Relaxed structures: Ti

In pure Ti, one Ti atom in 27 was replaced by Hf or Ta. All runs used one cell of 27 atoms, in which the atoms and the lattice relaxed.

Ta substituting for Ti in Ti (Fm-3m), 1 in 27, relaxed in PBE (GPAW):
{"group": "Fm-3m", "cell": {"a": 12.335}, "sites": [["Ta", "4a", 0, 0, 0], ["Ti", "24e", 0, 0, 0.3333], ["Ti", "32f", 0.1667, 0.1667, 0.3333], ["Ti", "48h", 0, 0.167, 0.167]]}
